Relaxed structures from a DFT study of Cr on Si's site in GeSi (F-43m)

They can include metastable forms and reference structures, such as a clean host or a free molecule. Learned potentials proposed many of the starting structures, and made any amorphous part.

A periodic cell (CrGe64Si63, charge -2, atomic moments summing to 3 μB), relaxed in r2SCAN:
128
Lattice="-11.0936 0 11.0936 0 11.0936 11.0936 -11.0936 11.0936 0" pbc="T T T"
Ge -5.539 2.772 2.773
Ge -0.035 2.83 2.814
Ge -8.321 5.55 2.774
Ge -11.09 8.337 2.771
Ge -13.836 11.104 2.769
Si -9.678 9.716 4.146
Si -4.158 4.163 4.166
Si -6.932 6.937 4.163
Si -12.483 12.526 4.165
Ge -11.098 5.549 5.549
Ge -13.864 8.324 5.543
Ge -2.775 8.324 5.547
Ge -16.635 11.091 5.544
Ge -11.09 11.104 5.519
Ge -8.323 2.77 5.554
Ge -5.555 5.543 5.551
Ge -8.331 8.317 5.553
Ge -13.881 13.858 5.561
Si -6.934 4.156 6.945
Si -9.703 6.928 6.934
Si -4.162 6.931 6.935
Si -12.468 9.716 6.921
Si -6.931 9.702 6.928
Si -15.258 12.482 6.938
Si -9.706 12.479 6.922
Si -12.485 15.256 6.93
Ge -11.094 2.772 8.339
Ge -13.865 5.546 8.321
Ge -8.333 5.545 8.326
Ge -16.642 8.321 8.32
Ge -11.094 8.319 8.315
Ge -5.55 8.32 8.322
Ge -19.414 11.088 8.334
Ge -13.866 11.091 8.315
Ge -8.32 11.094 8.314
Ge -16.639 13.849 8.318
Ge -11.093 13.866 8.313
Ge -13.869 16.637 8.326
Si -9.684 4.144 9.724
Si -12.471 6.928 9.712
Si -6.933 6.926 9.705
Si -15.255 9.711 9.709
Si -9.705 9.705 9.703
Si -4.155 9.703 9.705
Si -18.03 12.497 9.709
Si -12.482 12.483 9.704
Si -6.929 12.477 9.704
Si -15.265 15.251 9.706
Si -9.709 15.253 9.704
Si -12.483 18.031 9.705
Ge -13.839 2.769 11.101
Ge -16.634 5.543 11.089
Ge -11.095 5.527 11.101
Ge -19.411 8.327 11.091
Ge -13.869 8.317 11.092
Ge -8.321 8.316 11.093
Ge -16.655 11.089 11.094
Ge -11.097 11.091 11.091
Ge -5.54 11.094 11.094
Ge -19.417 13.833 11.093
Ge -13.876 13.865 11.095
Ge -8.318 13.867 11.093
Ge -16.647 16.638 11.105
Ge -11.095 16.643 11.094
Ge -13.872 19.411 11.104
Si -12.49 4.173 12.519
Si -15.255 6.931 12.484
Si -9.709 6.927 12.48
Si -18.013 9.688 12.501
Si -12.484 9.705 12.483
Si -6.931 9.705 12.477
Cr -20.847 12.478 12.526
Si -15.268 12.478 12.482
Si -9.708 12.479 12.479
Si -4.147 12.479 12.479
Si -18.046 15.236 12.455
Si -12.483 15.253 12.479
Si -6.929 15.254 12.483
Si -15.255 18.021 12.475
Si -9.707 18.033 12.479
Si -12.463 20.809 12.45
Ge -19.385 11.063 13.845
Ge -13.88 5.559 13.86
Ge -16.629 8.304 13.857
Ge -11.097 8.316 13.868
Ge -13.876 11.093 13.869
Ge -8.319 11.093 13.867
Ge -16.662 13.864 13.866
Ge -11.096 13.866 13.869
Ge -19.42 16.623 13.865
Ge -13.871 16.642 13.87
Ge -16.635 19.414 13.866
Si -18.04 12.45 15.239
Si -15.262 15.246 15.247
Si -18.032 18.022 15.242
Si -12.473 18.033 15.246
Si -15.24 20.81 15.239
Si -12.485 6.93 15.258
Si -15.263 9.702 15.256
Si -9.71 9.705 15.254
Si -12.485 12.478 15.256
Si -6.931 12.482 15.254
Si -20.837 15.27 15.264
Si -9.707 15.254 15.256
Ge -16.642 11.103 16.643
Ge -11.095 11.093 16.646
Ge -19.422 13.865 16.615
Ge -13.873 13.869 16.644
Ge -16.643 16.64 16.638
Ge -19.413 19.41 16.639
Ge -22.18 16.653 16.653
Si -12.482 9.703 18.034
Si -15.252 12.471 18.026
Si -9.709 12.477 18.04
Si -18.032 15.241 18.016
Si -12.475 15.247 18.033
Si -20.803 18.024 18.026
Si -15.253 18.027 18.025
Si -18.03 20.804 18.027
Ge -13.868 11.102 19.416
Ge -16.635 13.866 19.409
Ge -19.41 16.638 19.408
Ge -22.178 19.396 19.399
Si -12.464 12.449 20.811
Si -15.241 15.241 20.806
Si -18.029 18.024 20.802
Si -20.821 20.778 20.785
Ge -22.161 22.156 22.155

A periodic cell (CrGe64Si63, charge -1, atomic moments summing to 2.6 μB), relaxed in r2SCAN:
128
Lattice="-11.0936 0 11.0936 0 11.0936 11.0936 -11.0936 11.0936 0" pbc="T T T"
Ge -8.321 5.551 2.772
Ge -11.087 8.344 2.767
Ge -5.533 8.308 2.772
Ge -13.859 11.092 2.771
Ge -8.26 11.081 2.852
Si -4.154 4.154 4.16
Si -6.932 6.932 4.163
Si -9.681 9.702 4.171
Si -12.469 12.489 4.15
Ge -8.323 2.773 5.549
Ge -5.545 5.542 5.546
Ge -11.095 5.552 5.547
Ge -13.863 8.322 5.545
Ge -2.769 8.313 5.545
Ge -16.64 11.093 5.549
Ge -11.089 11.091 5.538
Ge -13.863 13.855 5.545
Ge -11.087 16.632 5.543
Ge -8.322 8.307 5.563
Ge -5.527 11.091 5.567
Si -6.931 4.156 6.937
Si -9.701 6.924 6.939
Si -4.159 6.928 6.935
Si -12.476 9.71 6.932
Si -6.931 9.703 6.937
Si -15.251 12.481 6.934
Si -9.703 12.477 6.928
Si -12.478 15.247 6.93
Ge -11.096 2.774 8.326
Ge -13.866 5.549 8.32
Ge -8.323 5.543 8.321
Ge -16.642 8.323 8.324
Ge -11.094 8.316 8.318
Ge -5.549 8.315 8.323
Ge -19.419 11.096 8.334
Ge -13.867 11.093 8.322
Ge -8.322 11.092 8.322
Ge -2.792 11.091 8.303
Ge -16.638 13.857 8.32
Ge -11.088 13.865 8.319
Ge -13.863 16.635 8.321
Si -9.693 4.154 9.708
Si -12.477 6.93 9.711
Si -6.932 6.924 9.708
Si -15.259 9.712 9.714
Si -9.707 9.701 9.708
Si -4.162 9.702 9.707
Si -18.036 12.5 9.718
Si -12.479 12.482 9.707
Si -6.932 12.48 9.706
Si -15.254 15.25 9.706
Si -9.706 15.257 9.707
Si -12.481 18.029 9.707
Ge -13.863 2.774 11.088
Ge -8.324 2.793 11.102
Ge -11.093 5.532 11.09
Ge -16.641 5.553 11.092
Ge -19.421 8.347 11.101
Ge -13.87 8.317 11.094
Ge -8.322 8.312 11.095
Ge -16.654 11.095 11.1
Ge -11.093 11.091 11.094
Ge -5.548 11.093 11.095
Ge -0.072 11.092 11.05
Ge -13.868 13.866 11.098
Ge -8.319 13.868 11.094
Ge -16.637 16.637 11.098
Ge -11.091 16.646 11.096
Ge -13.88 19.402 11.099
Si -12.47 4.144 12.489
Si -15.246 6.923 12.485
Si -9.706 6.919 12.48
Si -18.022 9.708 12.512
Si -12.479 9.7 12.48
Si -6.933 9.701 12.48
Cr -20.771 12.387 12.471
Si -15.257 12.478 12.484
Si -9.706 12.479 12.481
Si -4.154 12.479 12.477
Si -18.025 15.251 12.467
Si -12.48 15.257 12.48
Si -6.932 15.257 12.48
Si -15.257 18.02 12.475
Si -9.706 18.039 12.481
Si -12.49 20.797 12.457
Ge -22.17 13.848 13.847
Ge -13.86 5.536 13.86
Ge -11.091 8.312 13.865
Ge -13.864 11.091 13.866
Ge -8.318 11.093 13.868
Ge -16.646 13.867 13.869
Ge -11.094 13.868 13.867
Ge -5.544 13.866 13.863
Ge -19.411 16.626 13.869
Ge -13.866 16.646 13.868
Ge -16.637 19.41 13.868
Si -20.812 15.237 15.243
Si -12.47 18.037 15.244
Si -12.478 6.923 15.252
Si -15.249 9.703 15.256
Si -9.706 9.701 15.253
Si -17.993 12.469 15.286
Si -12.48 12.479 15.254
Si -6.932 12.482 15.254
Si -15.254 15.254 15.25
Si -9.706 15.256 15.253
Si -18.031 18.025 15.251
Si -15.25 20.803 15.252
Ge -11.091 11.093 16.639
Ge -19.41 13.868 16.635
Ge -13.867 13.871 16.64
Ge -16.641 16.643 16.64
Ge -19.412 19.412 16.645
Si -12.48 9.704 18.024
Si -15.252 12.482 18.027
Si -9.709 12.479 18.032
Si -18.029 15.255 18.027
Si -12.477 15.253 18.027
Si -20.805 18.021 18.023
Si -15.253 18.031 18.027
Si -18.032 20.806 18.034
Ge -16.64 13.87 19.413
Ge -19.412 16.647 19.415
Ge -22.183 19.408 19.407
Si -12.51 12.467 20.771
Si -15.254 15.255 20.802
Si -18.037 18.04 20.81
Si -20.83 20.809 20.803

A periodic cell (CrGe27Si26, atomic moments summing to 2.1 μB), relaxed in r2SCAN:
54
Lattice="-8.3202 0 8.3202 0 8.3202 8.3202 -8.3202 8.3202 0" pbc="T T T"
Ge -8.301 8.307 0.024
Ge -0.059 2.815 2.838
Ge -8.325 5.533 2.791
Ge -2.787 5.561 2.772
Si -4.159 4.16 4.158
Si -6.929 6.941 4.15
Si -9.718 9.682 4.177
Ge -5.544 5.561 5.531
Ge -2.769 8.312 5.55
Ge -5.539 11.073 5.542
Ge -8.316 8.304 5.554
Ge -11.092 11.093 5.552
Ge -8.312 13.877 5.564
Si -6.927 4.174 6.917
Si -9.7 6.916 6.937
Si -4.159 6.935 6.94
Si -12.465 9.678 6.925
Si -6.936 9.708 6.933
Si -9.7 12.481 6.939
Ge -5.473 2.824 8.259
Ge -8.311 5.534 8.329
Ge -11.08 8.303 8.325
Ge -5.549 8.319 8.323
Ge -8.317 11.09 8.324
Ge -2.766 11.073 8.322
Ge -11.071 13.88 8.326
Ge -5.54 13.853 8.318
Si -9.723 4.169 9.708
Si -12.49 6.939 9.704
Si -6.934 6.937 9.709
Si -9.708 9.71 9.708
Si -4.164 9.708 9.712
Cr -15.259 9.837 9.696
Si -12.458 12.493 9.717
Si -6.938 12.486 9.709
Si -9.694 15.258 9.724
Ge -5.554 5.538 11.089
Ge -13.891 8.321 11.066
Ge -8.32 8.319 11.094
Ge -11.098 11.075 11.105
Ge -5.551 11.094 11.092
Ge -11.102 16.631 11.094
Si -9.701 6.932 12.482
Si -12.486 9.668 12.475
Si -6.933 9.709 12.48
Si -15.247 12.487 12.5
Si -9.712 12.467 12.496
Si -12.489 15.246 12.476
Ge -5.553 8.309 13.863
Ge -8.319 11.075 13.881
Ge -11.102 13.858 13.869
Si -9.698 9.674 15.267
Si -12.475 12.462 15.255
Si -15.246 15.257 15.27

A periodic cell (CrGe27Si26, charge -1, net moment 3 μB), relaxed in HSE06:
54
Lattice="-8.3202 0 8.3202 0 8.3202 8.3202 -8.3202 8.3202 0" pbc="T T T"
Ge -5.547 2.781 2.769
Ge -0.021 2.774 2.782
Ge -8.309 5.584 2.772
Si -4.155 4.171 4.161
Si -6.887 6.953 4.162
Si -9.706 9.694 4.16
Ge -5.556 5.544 5.546
Ge -8.308 8.307 5.546
Ge -11.09 11.085 5.547
Si -6.919 4.155 6.927
Si -9.699 6.93 6.938
Si -4.154 6.932 6.928
Si -12.477 9.694 6.931
Si -6.93 9.713 6.934
Si -9.705 12.492 6.933
Ge -5.534 2.777 8.293
Ge -8.316 5.524 8.319
Ge -13.867 5.583 8.326
Ge -11.091 8.308 8.329
Ge -5.544 8.312 8.319
Ge -8.314 11.1 8.322
Ge -11.09 13.869 8.334
Si -9.706 4.154 9.716
Si -6.933 6.926 9.705
Si -12.478 6.955 9.748
Cr -15.242 9.66 9.711
Si -9.703 9.714 9.707
Si -4.159 9.713 9.704
Si -12.481 12.469 9.697
Si -6.932 12.508 9.706
Si -9.696 15.282 9.675
Ge -11.091 5.545 11.079
Ge -8.319 8.312 11.094
Ge -11.092 11.089 11.101
Ge -13.868 13.847 11.091
Ge -11.094 16.629 11.086
Ge -13.795 8.34 11.168
Si -9.709 6.93 12.482
Si -12.446 9.695 12.513
Si -6.931 9.714 12.477
Si -15.263 12.469 12.477
Si -9.692 12.495 12.466
Si -12.484 15.248 12.474
Ge -11.091 8.32 13.864
Ge -13.858 11.09 13.865
Ge -8.324 11.092 13.865
Ge -16.624 13.867 13.867
Ge -11.091 13.86 13.866
Ge -13.872 16.629 13.864
Si -9.741 9.704 15.216
Si -12.492 12.496 15.264
Si -15.285 15.279 15.259
Ge -8.379 8.369 16.574
Ge -11.092 11.093 16.633

A periodic cell (CrGe27Si26, charge -2, net moment 4 μB), relaxed in HSE06:
54
Lattice="-8.3202 0 8.3202 0 8.3202 8.3202 -8.3202 8.3202 0" pbc="T T T"
Ge -5.539 2.769 2.776
Ge -8.32 5.551 2.779
Ge -11.065 8.313 2.769
Ge -5.556 8.304 2.766
Si -6.892 6.937 4.149
Si -9.671 9.741 4.129
Si -4.152 4.175 4.164
Ge -5.561 5.554 5.535
Ge -8.313 8.311 5.523
Ge -11.093 11.067 5.544
Ge -8.315 2.76 5.582
Ge -13.868 8.313 5.57
Si -6.906 4.181 6.93
Si -9.705 6.944 6.933
Si -4.145 6.938 6.915
Si -6.931 9.71 6.919
Si -9.712 12.49 6.927
Si -12.51 9.741 6.965
Ge -11.052 2.759 8.321
Ge -5.557 2.844 8.338
Ge -13.858 5.55 8.317
Ge -8.318 5.541 8.318
Ge -11.115 8.312 8.325
Ge -5.537 8.318 8.313
Ge -8.322 11.089 8.315
Ge -11.086 13.871 8.332
Ge -8.325 16.594 8.304
Si -9.703 4.179 9.731
Si -12.491 6.938 9.745
Si -6.929 6.94 9.708
Cr -15.273 9.727 9.683
Si -9.718 9.711 9.707
Si -4.143 9.71 9.706
Si -12.473 12.503 9.69
Si -6.931 12.485 9.707
Si -9.699 15.247 9.671
Ge -8.293 2.843 11.086
Ge -11.101 5.554 11.075
Ge -8.325 8.317 11.1
Ge -11.122 11.082 11.098
Ge -13.857 13.867 11.1
Si -9.721 6.937 12.493
Si -12.502 9.652 12.458
Si -6.93 9.71 12.492
Si -15.266 12.505 12.487
Si -9.697 12.459 12.479
Si -12.47 15.267 12.486
Ge -13.86 11.082 13.838
Ge -11.095 8.355 13.862
Ge -11.088 13.849 13.869
Ge -16.626 13.869 13.872
Si -9.684 9.649 15.269
Si -12.477 12.459 15.261
Si -15.284 15.244 15.254

A periodic cell (CrGe27Si26, charge +2, net moment 2 μB), relaxed in HSE06:
54
Lattice="-8.3202 0 8.3202 0 8.3202 8.3202 -8.3202 8.3202 0" pbc="T T T"
Ge -5.534 2.799 2.783
Ge -0.036 2.808 2.824
Ge -8.313 5.554 2.788
Ge -11.091 8.328 2.79
Si -6.926 6.944 4.149
Si -4.152 4.161 4.172
Si -9.717 9.703 4.18
Ge -5.54 5.593 5.538
Ge -13.855 8.323 5.55
Ge -8.314 2.785 5.564
Ge -8.325 8.323 5.551
Ge -11.082 11.112 5.563
Si -6.927 4.181 6.916
Si -9.706 6.909 6.933
Si -4.148 6.928 6.947
Si -12.46 9.694 6.923
Si -6.938 9.687 6.933
Si -9.7 12.496 6.947
Ge -11.07 2.784 8.325
Ge -5.489 2.825 8.266
Ge -13.852 5.552 8.325
Ge -8.317 5.556 8.324
Ge -11.088 8.318 8.317
Ge -5.545 8.347 8.329
Ge -8.321 11.118 8.32
Ge -16.588 8.348 8.367
Ge -11.077 13.906 8.35
Si -9.716 4.169 9.721
Si -12.487 6.933 9.717
Si -6.933 6.919 9.708
Si -9.707 9.685 9.702
Si -4.146 9.69 9.716
Cr -15.226 9.851 9.71
Si -12.466 12.489 9.732
Si -6.928 12.462 9.711
Si -9.677 15.268 9.728
Ge -11.096 5.585 11.103
Ge -5.548 5.568 11.104
Ge -13.882 8.342 11.067
Ge -8.312 8.346 11.097
Ge -11.093 11.096 11.105
Si -9.691 6.924 12.495
Si -12.481 9.659 12.478
Si -6.92 9.69 12.492
Si -15.245 12.486 12.5
Si -9.696 12.453 12.484
Si -12.472 15.24 12.485
Ge -11.08 8.343 13.877
Ge -13.858 11.099 13.865
Ge -16.618 13.902 13.893
Ge -11.092 13.861 13.869
Si -9.679 9.659 15.276
Si -12.475 12.45 15.265
Si -15.238 15.262 15.283

A periodic cell (CrGe27Si26, charge +1, net moment 3 μB), relaxed in HSE06:
54
Lattice="-8.3202 0 8.3202 0 8.3202 8.3202 -8.3202 8.3202 0" pbc="T T T"
Ge -5.553 5.556 0.007
Ge -8.316 5.552 2.773
Ge -2.775 5.555 2.788
Ge -0.118 2.89 2.873
Ge -5.43 8.242 2.924
Si -4.165 4.159 4.153
Si -6.937 6.927 4.176
Si -9.709 9.649 4.175
Ge -2.762 2.802 5.55
Ge -5.525 5.564 5.537
Ge -11.097 5.544 5.555
Ge -8.302 8.31 5.576
Ge -2.746 8.313 5.573
Ge -5.53 11.076 5.57
Ge -8.316 13.881 5.567
Si -6.986 4.2 6.881
Si -9.717 6.941 6.938
Si -4.151 6.937 6.944
Si -12.474 9.653 6.922
Si -6.925 9.711 6.953
Si -9.686 12.479 6.951
Ge -5.425 2.966 8.129
Ge -8.324 0.06 8.312
Ge -8.322 5.565 8.325
Ge -11.084 8.317 8.348
Ge -5.54 8.313 8.331
Ge -8.308 11.088 8.339
Ge -2.783 11.081 8.308
Ge -11.061 13.889 8.321
Si -9.726 4.169 9.668
Si -12.482 6.933 9.714
Si -6.931 6.937 9.713
Si -9.697 9.712 9.72
Si -4.159 9.714 9.71
Cr -15.107 9.784 9.743
Si -12.461 12.488 9.743
Si -6.929 12.493 9.715
Si -9.673 15.289 9.714
Ge -5.55 5.551 11.099
Ge -8.317 8.312 11.102
Ge -2.784 8.31 11.086
Ge -11.085 11.074 11.111
Ge -5.549 11.089 11.092
Si -9.7 6.932 12.49
Si -12.441 9.697 12.529
Si -6.935 9.715 12.478
Si -15.219 12.478 12.506
Si -9.713 12.499 12.476
Si -12.477 15.25 12.484
Ge -8.341 11.082 13.849
Ge -5.562 8.306 13.852
Si -9.703 9.703 15.259
Si -12.486 12.494 15.265
Si -15.258 15.282 15.281

A periodic cell (CrGe27Si26, charge +2, net moment 2 μB), relaxed in HSE06:
54
Lattice="-8.3202 0 8.3202 0 8.3202 8.3202 -8.3202 8.3202 0" pbc="T T T"
Ge -8.306 8.319 0.015
Ge -5.543 2.78 2.772
Ge -8.319 5.543 2.779
Ge -0.151 2.888 2.928
Si -6.933 6.941 4.132
Si -4.165 4.162 4.151
Si -9.735 9.638 4.192
Ge -2.77 2.801 5.547
Ge -5.547 5.582 5.524
Ge -5.534 11.075 5.543
Ge -8.307 8.3 5.563
Si -6.943 4.168 6.899
Si -9.7 6.901 6.935
Si -4.152 6.926 6.927
Si -12.444 9.638 6.903
Si -6.932 9.69 6.936
Si -9.695 12.482 6.942
Ge -5.386 2.888 8.169
Ge -13.86 5.542 8.316
Ge -8.308 5.545 8.325
Ge -2.752 5.577 8.322
Ge -11.07 8.3 8.328
Ge -5.542 8.322 8.318
Ge -8.317 11.1 8.321
Ge -2.769 11.079 8.31
Si -9.737 4.168 9.687
Si -12.503 6.939 9.7
Si -6.93 6.923 9.707
Si -9.7 9.689 9.707
Si -4.159 9.691 9.707
Cr -15.266 9.934 9.691
Si -12.443 12.487 9.731
Si -6.931 12.468 9.707
Si -9.684 15.255 9.718
Ge -5.552 5.546 11.089
Ge -11.112 5.581 11.089
Ge -13.892 8.339 11.061
Ge -8.317 8.322 11.096
Ge -2.79 8.301 11.088
Ge -11.09 11.076 11.105
Si -9.709 6.926 12.484
Si -12.492 9.657 12.464
Si -6.928 9.692 12.478
Si -15.233 12.486 12.514
Si -9.699 12.452 12.481
Si -12.48 15.224 12.48
Ge -8.315 5.578 13.885
Ge -11.093 8.336 13.863
Ge -5.551 8.302 13.851
Ge -8.323 11.078 13.872
Ge -11.09 13.852 13.867
Si -9.696 9.66 15.262
Si -12.48 12.452 15.254
Si -15.244 15.256 15.275

A periodic cell (CrGe27Si26, charge +1, net moment 3 μB), relaxed in HSE06:
54
Lattice="-8.3202 0 8.3202 0 8.3202 8.3202 -8.3202 8.3202 0" pbc="T T T"
Ge -5.536 5.542 0.007
Ge -8.31 5.543 2.786
Ge -0.164 2.895 2.955
Si -6.926 6.959 4.135
Si -4.167 4.165 4.152
Si -9.734 9.628 4.206
Ge -5.538 5.586 5.524
Ge -2.765 2.811 5.555
Ge -11.084 5.529 5.556
Ge -8.296 8.297 5.578
Ge -5.525 11.072 5.558
Si -6.935 4.173 6.901
Si -9.692 6.909 6.945
Si -4.148 6.939 6.935
Si -12.432 9.629 6.907
Si -6.92 9.707 6.947
Si -9.682 12.484 6.958
Ge -5.363 2.894 8.158
Ge -8.301 5.536 8.336
Ge -11.059 8.297 8.342
Ge -5.538 8.313 8.329
Ge -8.303 11.086 8.336
Ge -2.768 11.073 8.316
Ge -11.059 13.904 8.325
Ge -16.605 8.35 8.359
Si -9.738 4.173 9.698
Si -6.925 6.931 9.715
Si -12.502 6.957 9.707
Si -9.692 9.707 9.72
Si -4.156 9.707 9.711
Cr -15.257 9.986 9.704
Si -12.433 12.49 9.736
Si -6.925 12.486 9.715
Si -9.672 15.27 9.727
Ge -11.115 5.585 11.103
Ge -8.311 8.313 11.102
Ge -13.898 8.365 11.057
Ge -11.079 11.072 11.117
Ge -5.546 11.086 11.094
Ge -13.868 13.858 11.095
Ge -11.109 16.619 11.091
Si -9.704 6.939 12.492
Si -12.485 9.676 12.474
Si -6.928 9.707 12.485
Si -15.23 12.49 12.529
Si -9.694 12.473 12.489
Si -12.476 15.229 12.487
Ge -11.088 8.332 13.872
Ge -8.322 11.073 13.874
Ge -16.634 13.904 13.902
Ge -13.871 16.619 13.854
Si -9.691 9.676 15.269
Si -12.473 12.474 15.263
Si -15.239 15.272 15.291

A periodic cell (CrGe27Si26, charge -1, net moment 3 μB), relaxed in DD-RSH-CAM:
54
Lattice="-8.3202 0 8.3202 0 8.3202 8.3202 -8.3202 8.3202 0" pbc="T T T"
Ge -5.548 2.78 2.768
Ge -0.039 2.784 2.798
Ge -8.309 5.586 2.771
Si -4.156 4.171 4.16
Si -6.885 6.951 4.164
Si -9.712 9.688 4.166
Ge -5.556 5.544 5.546
Ge -8.306 8.305 5.547
Ge -2.771 8.315 5.545
Ge -11.09 11.089 5.547
Si -6.921 4.157 6.924
Si -9.699 6.929 6.938
Si -4.156 6.931 6.929
Si -12.47 9.688 6.924
Si -6.93 9.714 6.934
Si -9.704 12.492 6.934
Ge -5.516 2.788 8.275
Ge -8.316 5.525 8.319
Ge -13.868 5.586 8.326
Ge -11.09 8.305 8.331
Ge -5.545 8.312 8.319
Ge -8.313 11.099 8.323
Ge -11.09 13.87 8.333
Si -9.71 4.156 9.714
Si -6.933 6.927 9.705
Cr -15.239 9.664 9.713
Si -9.703 9.714 9.707
Si -4.159 9.714 9.704
Si -12.478 12.471 9.698
Si -6.932 12.509 9.706
Si -9.697 15.281 9.672
Si -12.477 6.953 9.75
Ge -11.091 5.545 11.079
Ge -8.318 8.313 11.093
Ge -11.091 11.089 11.102
Ge -13.868 13.847 11.091
Ge -11.095 16.626 11.084
Ge -13.783 8.333 11.179
Si -9.707 6.929 12.481
Si -12.44 9.697 12.519
Si -6.932 9.715 12.477
Si -15.262 12.47 12.479
Si -9.691 12.497 12.465
Si -12.484 15.247 12.474
Ge -13.857 11.09 13.866
Ge -8.326 11.091 13.864
Ge -16.624 13.867 13.867
Ge -11.091 13.859 13.866
Ge -13.874 16.625 13.863
Si -9.747 9.704 15.211
Si -12.493 12.497 15.265
Si -15.288 15.278 15.258
Ge -8.388 8.365 16.565
Ge -11.093 11.093 16.631

A periodic cell (CrGe27Si26, charge -2, net moment 4 μB), relaxed in DD-RSH-CAM:
54
Lattice="-8.3202 0 8.3202 0 8.3202 8.3202 -8.3202 8.3202 0" pbc="T T T"
Ge -5.539 2.768 2.776
Ge -8.321 5.55 2.78
Ge -11.065 8.314 2.772
Ge -5.546 8.291 2.777
Si -9.674 9.743 4.132
Si -4.152 4.173 4.163
Si -6.895 6.935 4.153
Ge -5.56 5.555 5.534
Ge -8.316 8.311 5.524
Ge -11.094 11.067 5.544
Ge -8.314 2.76 5.582
Ge -13.866 8.314 5.57
Si -6.905 4.186 6.927
Si -9.706 6.944 6.933
Si -4.146 6.939 6.916
Si -6.931 9.71 6.919
Si -9.712 12.488 6.926
Si -12.507 9.743 6.962
Ge -11.052 2.76 8.322
Ge -5.545 2.853 8.33
Ge -13.857 5.549 8.317
Ge -8.319 5.541 8.318
Ge -11.115 8.313 8.322
Ge -5.537 8.318 8.313
Ge -8.321 11.089 8.316
Ge -11.085 13.871 8.331
Ge -8.338 16.578 8.291
Si -9.706 4.184 9.732
Si -12.486 6.936 9.743
Si -6.929 6.94 9.707
Cr -15.275 9.722 9.681
Si -9.718 9.711 9.707
Si -4.142 9.71 9.706
Si -12.469 12.509 9.691
Si -6.931 12.486 9.707
Si -9.705 15.244 9.675
Ge -8.302 2.851 11.097
Ge -11.102 5.555 11.076
Ge -8.324 8.318 11.1
Ge -11.122 11.082 11.098
Ge -13.857 13.869 11.1
Si -9.72 6.938 12.492
Si -12.499 9.653 12.461
Si -6.93 9.71 12.492
Si -15.265 12.51 12.491
Si -9.697 12.458 12.48
Si -12.469 15.267 12.487
Ge -13.86 11.083 13.838
Ge -11.096 8.354 13.861
Ge -11.088 13.848 13.869
Ge -16.627 13.869 13.873
Si -15.281 15.24 15.249
Si -9.688 9.65 15.266
Si -12.476 12.458 15.261

A periodic cell (CrGe27Si26, charge +2, net moment 4 μB), relaxed in DD-RSH-CAM:
54
Lattice="-8.3202 0 8.3202 0 8.3202 8.3202 -8.3202 8.3202 0" pbc="T T T"
Ge -5.552 2.776 2.777
Ge -0.225 2.906 2.889
Si -4.168 4.157 4.149
Si -6.934 6.947 4.12
Si -9.762 9.658 4.198
Ge -5.531 5.594 5.524
Ge -8.301 8.321 5.541
Ge -5.543 11.064 5.535
Ge -2.775 2.815 5.564
Si -6.94 4.168 6.9
Si -9.694 6.91 6.902
Si -4.152 6.934 6.945
Si -12.445 9.648 6.901
Si -6.935 9.692 6.939
Si -9.69 12.484 6.958
Ge -5.427 2.832 8.2
Ge -8.308 5.559 8.309
Ge -2.734 5.596 8.328
Ge -11.052 8.303 8.302
Ge -5.549 8.325 8.326
Ge -8.309 11.095 8.327
Ge -2.794 11.079 8.306
Ge -5.551 13.855 8.309
Ge -16.533 8.462 8.478
Si -9.758 4.19 9.652
Si -12.458 6.907 9.662
Si -6.935 6.92 9.709
Si -9.701 9.687 9.707
Si -4.165 9.695 9.714
Si -12.455 12.477 9.716
Si -6.931 12.47 9.713
Si -9.673 15.292 9.719
Cr -15.153 10.004 9.91
Ge -5.555 5.535 11.079
Ge -11.099 5.584 11.114
Ge -13.771 8.281 11.081
Ge -8.31 8.326 11.095
Ge -2.805 8.301 11.099
Ge -11.08 11.084 11.095
Ge -8.326 13.87 11.087
Si -9.685 6.925 12.498
Si -12.444 9.657 12.499
Si -6.929 9.693 12.487
Si -15.252 12.47 12.499
Si -9.702 12.464 12.476
Si -12.499 15.215 12.485
Ge -11.042 8.332 13.906
Ge -8.326 11.09 13.87
Ge -16.615 13.912 13.914
Ge -11.096 13.85 13.86
Ge -13.879 16.623 13.864
Si -12.491 12.458 15.236
Si -9.649 9.672 15.311
Si -15.264 15.307 15.337

A periodic cell (CrGe27Si26, charge +1, net moment 3 μB), relaxed in DD-RSH-CAM:
54
Lattice="-8.3202 0 8.3202 0 8.3202 8.3202 -8.3202 8.3202 0" pbc="T T T"
Ge -5.551 5.559 0.011
Ge -8.315 5.553 2.776
Ge -2.774 5.554 2.785
Ge -0.123 2.882 2.881
Ge -5.446 8.257 2.911
Si -4.164 4.159 4.153
Si -6.934 6.931 4.172
Si -9.711 9.641 4.178
Ge -2.76 2.8 5.548
Ge -5.528 5.567 5.533
Ge -11.098 5.543 5.556
Ge -8.302 8.306 5.58
Ge -2.748 8.312 5.573
Ge -5.527 11.073 5.571
Ge -8.312 13.88 5.568
Si -6.991 4.203 6.875
Si -9.718 6.938 6.943
Si -4.151 6.934 6.945
Si -12.469 9.647 6.92
Si -6.925 9.709 6.953
Si -9.685 12.478 6.952
Ge -5.395 2.992 8.099
Ge -8.326 0.059 8.314
Ge -8.322 5.562 8.329
Ge -5.539 8.312 8.332
Ge -8.306 11.088 8.34
Ge -2.783 11.08 8.308
Ge -11.058 13.89 8.323
Ge -11.084 8.314 8.354
Si -9.725 4.164 9.673
Si -12.486 6.936 9.724
Si -6.932 6.937 9.714
Si -9.696 9.711 9.721
Si -4.159 9.713 9.71
Cr -15.096 9.825 9.722
Si -12.457 12.486 9.747
Si -6.929 12.493 9.716
Si -9.671 15.29 9.716
Ge -5.554 5.547 11.098
Ge -8.319 8.31 11.104
Ge -2.788 8.306 11.087
Ge -11.085 11.069 11.115
Ge -5.549 11.089 11.092
Si -9.701 6.928 12.492
Si -12.444 9.688 12.528
Si -6.936 9.715 12.477
Si -15.22 12.472 12.508
Si -9.714 12.499 12.475
Si -12.482 15.246 12.484
Ge -8.344 11.078 13.848
Ge -5.566 8.305 13.852
Si -9.704 9.7 15.26
Si -12.487 12.494 15.268
Si -15.26 15.282 15.285
